Relaxed structures: GaAlPSb

In GaAlPSb, every P atom was replaced by N or As. Each began in the structure of GaAlPSb, and the atoms and the lattice relaxed within its symmetry.

GaAlNSb (Pmm2), unstable to distortion according to a learned potential, relaxed in PBEsol (VASP):
{"group": "Pmm2", "cell": {"a": 3.189, "b": 3.985, "c": 5.756}, "sites": [["Al", "1d", 0.5, 0.5, 0.4116], ["Ga", "1a", 0, 0, 0.1233], ["N", "1b", 0, 0.5, 0.2415], ["Sb", "1c", 0.5, 0, 0.7236]]}
